Relaxed structures: BaSnO3

Films of BaSnO3 with (11-20) faces were cut to different thicknesses. Each has the bulk's composition, and bare surfaces. Indices refer to the conventional cell of the ordered crystal (R-3). The in-plane lattice was held at the bulk's, and all atoms relaxed.

BaSnO3 (R-3), relaxed in r2SCAN+D3(BJ):
{"group": "R-3", "cell": {"a": 5.678, "c": 17.211}, "sites": [["Ba", "6c", 0, 0, 0.1285], ["O", "18f", 0.0095, 0.4176, 0.9302], ["Sn", "6c", 0, 0, 0.339]]}

The (11-20) surface of BaSnO3 (R-3), 5.7 Å film, relaxed in HSE06:
20
Lattice="8.7359 -0.0581 0 -1.3166 6.5089 0 0 0 18.2682" pbc="T T F"
O 5.271 4.267 6.61
O 3.177 0.627 6.925
Ba 5.602 1.833 7.252
O 8.198 0.721 7.373
Ba 2.619 4.8 7.477
Sn 6.395 5.27 7.841
Sn 1.465 0.762 7.891
O -0.342 5.251 8.06
O 1.672 2.69 8.408
O 4.875 6.023 9.007
O 6.254 3.653 9.261
O 2.038 0.535 9.86
O 2.735 4.483 10.208
Sn 2.245 2.463 10.378
Sn 4.734 4.406 10.427
Ba -0.226 4.934 10.791
O 4.248 2.446 10.895
Ba 6.843 1.334 11.016
O 0.533 2.598 11.343
O 5.858 5.409 11.658

The (11-20) surface of BaSnO3 (R-3), 5.7 Å film, relaxed in PBEsol:
20
Lattice="8.7023 -0.0004 0 -1.2689 6.4635 0 0 0 18.2682" pbc="T T F"
O 5.19 4.305 6.632
O 3.158 0.725 6.91
Ba 5.524 1.887 7.295
O 8.084 0.841 7.435
Ba 2.616 4.863 7.578
Sn 6.374 5.303 7.83
Sn 1.425 0.821 7.87
O -0.302 5.238 7.975
O 1.612 2.745 8.462
O 4.835 6.026 9.029
O 6.315 3.669 9.24
O 2.105 0.487 9.807
O 2.749 4.457 10.294
Sn 2.292 2.41 10.398
Sn 4.776 4.392 10.439
Ba -0.169 4.832 10.69
O 4.335 2.39 10.833
Ba 6.895 1.344 10.973
O 0.559 2.506 11.358
O 5.96 5.389 11.637

The (11-20) surface of BaSnO3 (R-3), 5.7 Å film, relaxed in r2SCAN:
20
Lattice="8.7447 -0.0438 0 -1.3073 6.5104 0 0 0 18.2682" pbc="T T F"
O 5.23 4.316 6.617
O 3.152 0.709 6.904
Ba 5.557 1.867 7.283
O 8.146 0.788 7.46
Ba 2.591 4.861 7.529
Sn 6.39 5.3 7.839
Sn 1.435 0.807 7.877
O -0.333 5.279 7.977
O 1.622 2.73 8.454
O 4.841 6.014 9.021
O 6.316 3.686 9.248
O 2.097 0.503 9.814
O 2.744 4.464 10.292
Sn 2.284 2.426 10.391
Sn 4.766 4.399 10.43
Ba -0.18 4.883 10.74
O 4.318 2.401 10.809
Ba 6.906 1.323 10.985
O 0.567 2.524 11.364
O 5.926 5.384 11.651

The (11-20) surface of BaSnO3 (R-3), 5.7 Å film, relaxed in r2SCAN+D3(BJ):
20
Lattice="8.7116 -0.0277 0 -1.2905 6.4801 0 0 0 18.2682" pbc="T T F"
O 5.202 4.321 6.615
O 3.132 0.736 6.889
Ba 5.539 1.871 7.272
O 8.103 0.812 7.453
Ba 2.578 4.856 7.542
Sn 6.37 5.293 7.836
Sn 1.421 0.821 7.87
O -0.323 5.261 7.966
O 1.592 2.735 8.476
O 4.831 6.004 9.031
O 6.301 3.674 9.237
O 2.118 0.492 9.792
O 2.743 4.446 10.302
Sn 2.289 2.405 10.398
Sn 4.761 4.386 10.432
Ba -0.158 4.851 10.726
O 4.32 2.387 10.816
Ba 6.883 1.328 10.996
O 0.579 2.49 11.379
O 5.93 5.357 11.654

The (11-20) surface of BaSnO3 (R-3), 8.5 Å film, relaxed in HSE06:
30
Lattice="8.7359 -0.0581 0 -1.3166 6.5089 0 0 0 21.1118" pbc="T T F"
O 2.89 0.932 6.618
O 5.261 4.244 6.715
Ba 5.117 1.868 7.261
Ba 2.378 4.871 7.469
O -0.425 5.393 7.542
Sn 1.345 0.883 7.824
O 7.995 0.859 7.953
Sn 6.31 5.319 7.959
O 1.626 2.729 8.75
O 4.464 5.703 8.96
O 2.433 0.268 9.418
O 6.664 4.359 9.711
O 4.53 2.509 9.814
Ba 7.073 1.662 10.397
Sn 2.647 1.999 10.492
Sn 4.772 4.452 10.62
Ba 0.346 4.789 10.715
O 2.89 3.942 11.298
O 0.755 2.092 11.401
O 4.987 6.183 11.694
O 2.955 0.748 12.152
O 5.793 3.722 12.362
Sn 1.109 1.131 13.153
O -0.576 5.592 13.159
Sn 6.075 5.568 13.288
O 7.844 1.057 13.57
Ba 5.041 1.58 13.643
Ba 2.302 4.583 13.851
O 2.158 2.207 14.397
O 4.529 5.519 14.494

The (11-20) surface of BaSnO3 (R-3), 8.5 Å film, relaxed in PBEsol:
30
Lattice="8.7023 -0.0004 0 -1.2689 6.4635 0 0 0 21.1118" pbc="T T F"
O 2.911 0.934 6.605
O 5.207 4.248 6.754
Ba 5.12 1.863 7.302
Ba 2.432 4.872 7.487
O -0.382 5.346 7.54
Sn 1.343 0.897 7.806
O 7.941 0.947 7.948
Sn 6.308 5.343 7.961
O 1.628 2.746 8.754
O 4.471 5.783 8.98
O 2.479 0.251 9.382
O 6.672 4.383 9.728
O 4.55 2.525 9.803
Ba 7.063 1.698 10.416
Sn 2.665 1.983 10.482
Sn 4.769 4.48 10.63
Ba 0.371 4.765 10.695
O 2.883 3.938 11.308
O 0.761 2.08 11.384
O 4.954 6.212 11.73
O 2.963 0.68 12.132
O 5.805 3.717 12.358
Sn 1.125 1.12 13.151
O -0.507 5.516 13.163
Sn 6.09 5.566 13.306
O 7.816 1.117 13.571
Ba 5.001 1.591 13.624
Ba 2.314 4.6 13.81
O 2.226 2.215 14.358
O 4.522 5.529 14.506

The (11-20) surface of BaSnO3 (R-3), 8.5 Å film, relaxed in r2SCAN:
30
Lattice="8.7447 -0.0438 0 -1.3073 6.5104 0 0 0 21.1118" pbc="T T F"
O 2.888 0.964 6.595
O 5.244 4.268 6.729
Ba 5.143 1.859 7.28
Ba 2.407 4.874 7.453
O -0.418 5.4 7.557
Sn 1.345 0.902 7.814
O 7.993 0.9 7.952
Sn 6.315 5.353 7.96
O 1.62 2.747 8.762
O 4.47 5.762 8.971
O 2.481 0.274 9.384
O 6.667 4.388 9.717
O 4.544 2.526 9.807
Ba 7.081 1.677 10.434
Sn 2.665 1.992 10.489
Sn 4.772 4.474 10.623
Ba 0.357 4.79 10.678
O 2.894 3.941 11.305
O 0.771 2.079 11.395
O 4.956 6.193 11.727
O 2.967 0.705 12.141
O 5.817 3.72 12.35
Sn 1.123 1.114 13.151
O -0.556 5.567 13.16
Sn 6.092 5.565 13.298
O 7.855 1.067 13.554
Ba 5.031 1.592 13.659
Ba 2.295 4.608 13.832
O 2.193 2.199 14.383
O 4.549 5.503 14.517

The (11-20) surface of BaSnO3 (R-3), 8.5 Å film, relaxed in r2SCAN+D3(BJ):
30
Lattice="8.7116 -0.0277 0 -1.2905 6.4801 0 0 0 21.1118" pbc="T T F"
O 2.87 0.999 6.593
O 5.219 4.272 6.728
Ba 5.138 1.858 7.278
Ba 2.404 4.855 7.448
O -0.408 5.385 7.55
Sn 1.334 0.916 7.816
O 7.951 0.928 7.949
Sn 6.295 5.35 7.959
O 1.6 2.751 8.782
O 4.453 5.76 8.976
O 2.479 0.276 9.375
O 6.65 4.389 9.712
O 4.529 2.529 9.793
Ba 7.054 1.687 10.442
Sn 2.663 1.983 10.491
Sn 4.758 4.469 10.621
Ba 0.367 4.765 10.67
O 2.892 3.923 11.319
O 0.771 2.063 11.4
O 4.942 6.177 11.736
O 2.968 0.693 12.136
O 5.821 3.701 12.33
Sn 1.126 1.102 13.153
O -0.53 5.525 13.163
Sn 6.087 5.536 13.296
O 7.829 1.068 13.562
Ba 5.018 1.597 13.664
Ba 2.283 4.595 13.834
O 2.202 2.18 14.384
O 4.551 5.453 14.519

The (11-20) surface of BaSnO3 (R-3), 11.4 Å film, relaxed in HSE06:
40
Lattice="8.7359 -0.0581 0 -1.3166 6.5089 0 0 0 23.9553" pbc="T T F"
O 5.112 4.42 6.641
O 2.97 0.93 6.811
Ba 5.164 2.013 7.281
Ba 2.435 4.948 7.616
O -0.425 5.437 7.571
Sn 1.353 0.911 7.93
O 7.988 0.903 7.892
Sn 6.288 5.382 7.861
O 1.526 2.746 8.83
O 4.559 5.816 9.04
O 6.564 4.132 9.422
O 2.279 0.282 9.626
O 4.441 2.46 9.808
Ba 7.012 1.504 10.337
Ba 0.117 4.584 10.529
Sn 2.57 2.059 10.606
Sn 4.824 4.404 10.576
O 2.857 4.091 11.107
O 0.659 2.041 11.543
O 5.143 6.058 11.846
O 5.986 3.618 12.109
O 3.05 1.185 12.413
O -0.464 5.643 12.848
Sn 1.14 1.167 13.35
Ba 2.276 5.151 13.426
Sn 6.305 5.272 13.379
Ba 5.434 1.663 13.618
O 8.004 0.707 14.147
O 1.431 2.943 14.329
O 4.565 5.545 14.533
O 6.569 3.86 14.915
O 2.184 0.479 15.125
Sn 2.356 2.315 16.025
O 4.457 2.265 16.063
Sn 4.841 4.294 16.095
Ba -0.042 4.786 16.339
O 2.818 4.297 16.384
Ba 7.282 1.154 16.675
O 0.74 2.295 17.144
O 6.017 5.256 17.314

The (11-20) surface of BaSnO3 (R-3), 11.4 Å film, relaxed in PBEsol:
40
Lattice="8.7023 -0.0004 0 -1.2689 6.4635 0 0 0 23.9553" pbc="T T F"
O 5.054 4.439 6.655
O 2.99 0.954 6.83
Ba 5.176 2.037 7.302
O -0.389 5.401 7.558
Ba 2.465 4.964 7.671
Sn 6.279 5.409 7.843
Sn 1.336 0.933 7.917
O 7.918 0.996 7.869
O 1.492 2.769 8.843
O 4.569 5.88 9.056
O 6.559 4.121 9.393
O 2.276 0.27 9.617
O 4.446 2.469 9.795
Ba 7.005 1.55 10.343
Ba 0.119 4.558 10.529
Sn 2.569 2.059 10.599
Sn 4.824 4.424 10.57
O 2.837 4.118 11.086
O 0.648 2.038 11.541
O 5.127 6.075 11.869
O 6.023 3.62 12.086
O 3.069 1.193 12.414
O -0.389 5.577 12.87
Sn 1.147 1.172 13.357
Ba 2.328 5.137 13.426
Sn 6.326 5.271 13.386
Ba 5.414 1.681 13.613
O 7.973 0.762 14.16
O 1.44 2.961 14.338
O 4.591 5.574 14.563
O 6.581 3.814 14.899
O 2.224 0.462 15.112
Sn 2.38 2.298 16.038
O 4.501 2.235 16.087
Sn 4.872 4.285 16.112
Ba -0.017 4.732 16.285
O 2.836 4.294 16.397
Ba 7.243 1.194 16.653
O 0.726 2.277 17.125
O 6.096 5.255 17.3

The (11-20) surface of BaSnO3 (R-3), 11.4 Å film, relaxed in r2SCAN:
40
Lattice="8.7447 -0.0438 0 -1.3073 6.5104 0 0 0 23.9553" pbc="T T F"
O 5.095 4.443 6.633
O 2.976 0.955 6.809
Ba 5.199 2.014 7.277
Ba 2.444 4.953 7.631
O -0.421 5.44 7.567
Sn 6.291 5.405 7.844
Sn 1.346 0.922 7.916
O 7.98 0.936 7.867
O 1.496 2.755 8.84
O 4.574 5.857 9.043
O 6.563 4.128 9.394
O 2.285 0.281 9.614
O 4.446 2.466 9.803
Ba 7.033 1.523 10.342
Ba 0.106 4.589 10.531
Sn 2.57 2.063 10.598
Sn 4.832 4.418 10.568
O 2.852 4.111 11.083
O 0.658 2.041 11.548
O 5.134 6.068 11.862
O 6.022 3.632 12.094
O 3.061 1.193 12.408
O -0.44 5.632 12.872
Sn 1.148 1.17 13.358
Ba 2.306 5.154 13.424
Sn 6.324 5.282 13.387
Ba 5.431 1.667 13.613
O 8.017 0.723 14.153
O 1.433 2.952 14.341
O 4.593 5.572 14.561
O 6.583 3.843 14.912
O 2.222 0.479 15.115
Sn 2.373 2.311 16.039
O 4.484 2.254 16.088
Sn 4.865 4.295 16.111
Ba -0.033 4.791 16.324
O 2.833 4.304 16.388
Ba 7.264 1.176 16.678
O 0.743 2.279 17.147
O 6.061 5.257 17.322

The (11-20) surface of BaSnO3 (R-3), 11.4 Å film, relaxed in r2SCAN+D3(BJ):
40
Lattice="8.7116 -0.0277 0 -1.2905 6.4801 0 0 0 23.9553" pbc="T T F"
O 5.076 4.436 6.634
O 2.961 0.971 6.806
Ba 5.193 2.005 7.281
Ba 2.438 4.93 7.635
O -0.409 5.414 7.566
Sn 6.273 5.395 7.844
Sn 1.336 0.927 7.916
O 7.941 0.956 7.862
O 1.48 2.751 8.851
O 4.56 5.85 9.046
O 6.546 4.122 9.394
O 2.283 0.281 9.609
O 4.435 2.464 9.801
Ba 7.012 1.534 10.347
Ba 0.11 4.573 10.537
Sn 2.564 2.057 10.597
Sn 4.818 4.413 10.568
O 2.842 4.104 11.081
O 0.655 2.033 11.551
O 5.119 6.055 11.866
O 6.013 3.624 12.089
O 3.055 1.193 12.405
O -0.422 5.603 12.874
Sn 1.146 1.169 13.358
Ba 2.31 5.133 13.418
Sn 6.313 5.265 13.388
Ba 5.41 1.665 13.608
O 7.988 0.734 14.155
O 1.428 2.945 14.346
O 4.586 5.556 14.561
O 6.572 3.828 14.909
O 2.231 0.475 15.104
Sn 2.374 2.299 16.039
O 4.481 2.243 16.093
Sn 4.858 4.283 16.111
Ba -0.018 4.776 16.321
O 2.829 4.292 16.389
Ba 7.229 1.194 16.675
O 0.749 2.255 17.149
O 6.055 5.243 17.321
